Relaxed structures: Li2MgIn

In Li2MgIn, every In atom was replaced by Zn, Ga or Cd. Each began in the structure of Li2MgIn, and the atoms and the lattice relaxed within its symmetry.

Li2MgIn (Fm-3m), relaxed in BEEF-vdW (VASP):
{"group": "Fm-3m", "cell": {"a": 6.72}, "sites": [["In", "4b", 0, 0, 0.5], ["Li", "8c", 0.25, 0.25, 0.25], ["Mg", "4a", 0, 0, 0]]}

Li2MgIn (Fm-3m), relaxed in LAK (VASP):
{"group": "Fm-3m", "cell": {"a": 6.758}, "sites": [["In", "4b", 0, 0, 0.5], ["Li", "8c", 0.25, 0.25, 0.25], ["Mg", "4a", 0, 0, 0]]}

Li2MgIn (Fm-3m), relaxed in HSE12s (our DFT code):
{"group": "Fm-3m", "cell": {"a": 6.696}, "sites": [["In", "4b", 0, 0, 0.5], ["Li", "8c", 0.25, 0.25, 0.25], ["Mg", "4a", 0, 0, 0]]}

Li2MgIn (Fm-3m), relaxed in vdW-DF-cx (SIESTA):
{"group": "Fm-3m", "cell": {"a": 6.729}, "sites": [["In", "4b", 0, 0, 0.5], ["Li", "8c", 0.25, 0.25, 0.25], ["Mg", "4a", 0, 0, 0]]}

Li2MgZn (Fm-3m), relaxed in PBEsol (our DFT code):
{"group": "Fm-3m", "cell": {"a": 6.397}, "sites": [["Li", "8c", 0.25, 0.25, 0.25], ["Mg", "4a", 0, 0, 0], ["Zn", "4b", 0, 0, 0.5]]}

Li2MgZn (Fm-3m), relaxed in LDA (Quantum ESPRESSO):
{"group": "Fm-3m", "cell": {"a": 6.258}, "sites": [["Li", "8c", 0.25, 0.25, 0.25], ["Mg", "4a", 0, 0, 0], ["Zn", "4b", 0, 0, 0.5]]}

Li2MgZn (Fm-3m), relaxed in LAK (VASP):
{"group": "Fm-3m", "cell": {"a": 6.44}, "sites": [["Li", "8c", 0.25, 0.25, 0.25], ["Mg", "4a", 0, 0, 0], ["Zn", "4b", 0, 0, 0.5]]}

Li2MgZn (Fm-3m), relaxed in HSE06 (our DFT code):
{"group": "Fm-3m", "cell": {"a": 6.488}, "sites": [["Li", "8c", 0.25, 0.25, 0.25], ["Mg", "4a", 0, 0, 0], ["Zn", "4b", 0, 0, 0.5]]}

Li2MgZn (Fm-3m), relaxed in HSE12s (our DFT code):
{"group": "Fm-3m", "cell": {"a": 6.52}, "sites": [["Li", "8c", 0.25, 0.25, 0.25], ["Mg", "4a", 0, 0, 0], ["Zn", "4b", 0, 0, 0.5]]}

Li2MgZn (Fm-3m), relaxed in vdW-DF-cx (SIESTA):
{"group": "Fm-3m", "cell": {"a": 6.405}, "sites": [["Li", "8c", 0.25, 0.25, 0.25], ["Mg", "4a", 0, 0, 0], ["Zn", "4b", 0, 0, 0.5]]}

Li2MgGa (Fm-3m), relaxed in PBEsol (our DFT code):
{"group": "Fm-3m", "cell": {"a": 6.374}, "sites": [["Ga", "4b", 0, 0, 0.5], ["Li", "8c", 0.25, 0.25, 0.25], ["Mg", "4a", 0, 0, 0]]}

Li2MgGa (Fm-3m), relaxed in BEEF-vdW (VASP):
{"group": "Fm-3m", "cell": {"a": 6.44}, "sites": [["Ga", "4b", 0, 0, 0.5], ["Li", "8c", 0.25, 0.25, 0.25], ["Mg", "4a", 0, 0, 0]]}

Li2MgGa (Fm-3m), relaxed in LDA (Quantum ESPRESSO):
{"group": "Fm-3m", "cell": {"a": 6.254}, "sites": [["Ga", "4b", 0, 0, 0.5], ["Li", "8c", 0.25, 0.25, 0.25], ["Mg", "4a", 0, 0, 0]]}

Li2MgGa (Fm-3m), relaxed in LAK (VASP):
{"group": "Fm-3m", "cell": {"a": 6.409}, "sites": [["Ga", "4b", 0, 0, 0.5], ["Li", "8c", 0.25, 0.25, 0.25], ["Mg", "4a", 0, 0, 0]]}

Li2MgGa (Fm-3m), relaxed in HSE06 (our DFT code):
{"group": "Fm-3m", "cell": {"a": 6.42}, "sites": [["Ga", "4b", 0, 0, 0.5], ["Li", "8c", 0.25, 0.25, 0.25], ["Mg", "4a", 0, 0, 0]]}

Li2MgGa (Fm-3m), relaxed in HSE12s (our DFT code):
{"group": "Fm-3m", "cell": {"a": 6.435}, "sites": [["Ga", "4b", 0, 0, 0.5], ["Li", "8c", 0.25, 0.25, 0.25], ["Mg", "4a", 0, 0, 0]]}

Li2MgGa (Fm-3m), relaxed in vdW-DF-cx (SIESTA):
{"group": "Fm-3m", "cell": {"a": 6.477}, "sites": [["Ga", "4b", 0, 0, 0.5], ["Li", "8c", 0.25, 0.25, 0.25], ["Mg", "4a", 0, 0, 0]]}

Li2MgCd (Fm-3m), relaxed in r2SCAN (our DFT code):
{"group": "Fm-3m", "cell": {"a": 6.661}, "sites": [["Cd", "4b", 0, 0, 0.5], ["Li", "8c", 0.25, 0.25, 0.25], ["Mg", "4a", 0, 0, 0]]}

Li2MgCd (Fm-3m), relaxed in PBEsol (our DFT code):
{"group": "Fm-3m", "cell": {"a": 6.607}, "sites": [["Cd", "4b", 0, 0, 0.5], ["Li", "8c", 0.25, 0.25, 0.25], ["Mg", "4a", 0, 0, 0]]}

Li2MgCd (Fm-3m), relaxed in LDA (Quantum ESPRESSO):
{"group": "Fm-3m", "cell": {"a": 6.459}, "sites": [["Cd", "4b", 0, 0, 0.5], ["Li", "8c", 0.25, 0.25, 0.25], ["Mg", "4a", 0, 0, 0]]}

Li2MgCd (Fm-3m), relaxed in LAK (VASP):
{"group": "Fm-3m", "cell": {"a": 6.767}, "sites": [["Cd", "4b", 0, 0, 0.5], ["Li", "8c", 0.25, 0.25, 0.25], ["Mg", "4a", 0, 0, 0]]}

Li2MgCd (Fm-3m), relaxed in HSE06 (our DFT code):
{"group": "Fm-3m", "cell": {"a": 6.69}, "sites": [["Cd", "4b", 0, 0, 0.5], ["Li", "8c", 0.25, 0.25, 0.25], ["Mg", "4a", 0, 0, 0]]}

Li2MgCd (Fm-3m), relaxed in HSE12s (our DFT code):
{"group": "Fm-3m", "cell": {"a": 6.714}, "sites": [["Cd", "4b", 0, 0, 0.5], ["Li", "8c", 0.25, 0.25, 0.25], ["Mg", "4a", 0, 0, 0]]}

Li2MgCd (Fm-3m), relaxed in vdW-DF-cx (SIESTA):
{"group": "Fm-3m", "cell": {"a": 6.623}, "sites": [["Cd", "4b", 0, 0, 0.5], ["Li", "8c", 0.25, 0.25, 0.25], ["Mg", "4a", 0, 0, 0]]}

Li2MgCd (Fm-3m), held on the lattice of Li2MgIn, relaxed in r2SCAN (our DFT code):
{"group": "Fm-3m", "cell": {"a": 6.674}, "sites": [["Cd", "4b", 0, 0, 0.5], ["Li", "8c", 0.25, 0.25, 0.25], ["Mg", "4a", 0, 0, 0]]}

Li2MgCd (Fm-3m), held on the lattice of Li2MgIn, relaxed in PBEsol (our DFT code):
{"group": "Fm-3m", "cell": {"a": 6.634}, "sites": [["Cd", "4b", 0, 0, 0.5], ["Li", "8c", 0.25, 0.25, 0.25], ["Mg", "4a", 0, 0, 0]]}

Li2MgCd (Fm-3m), held on the lattice of Li2MgIn, relaxed in LDA (Quantum ESPRESSO):
{"group": "Fm-3m", "cell": {"a": 6.51}, "sites": [["Cd", "4b", 0, 0, 0.5], ["Li", "8c", 0.25, 0.25, 0.25], ["Mg", "4a", 0, 0, 0]]}

Li2MgCd (Fm-3m), held on the lattice of Li2MgIn, relaxed in LAK (VASP):
{"group": "Fm-3m", "cell": {"a": 6.757}, "sites": [["Cd", "4b", 0, 0, 0.5], ["Li", "8c", 0.25, 0.25, 0.25], ["Mg", "4a", 0, 0, 0]]}

Li2MgCd (Fm-3m), held on the lattice of Li2MgIn, relaxed in HSE06 (our DFT code):
{"group": "Fm-3m", "cell": {"a": 6.682}, "sites": [["Cd", "4b", 0, 0, 0.5], ["Li", "8c", 0.25, 0.25, 0.25], ["Mg", "4a", 0, 0, 0]]}

Li2MgCd (Fm-3m), held on the lattice of Li2MgIn, relaxed in HSE12s (our DFT code):
{"group": "Fm-3m", "cell": {"a": 6.696}, "sites": [["Cd", "4b", 0, 0, 0.5], ["Li", "8c", 0.25, 0.25, 0.25], ["Mg", "4a", 0, 0, 0]]}

Li2MgCd (Fm-3m), held on the lattice of Li2MgIn, relaxed in vdW-DF-cx (SIESTA):
{"group": "Fm-3m", "cell": {"a": 6.728}, "sites": [["Cd", "4b", 0, 0, 0.5], ["Li", "8c", 0.25, 0.25, 0.25], ["Mg", "4a", 0, 0, 0]]}
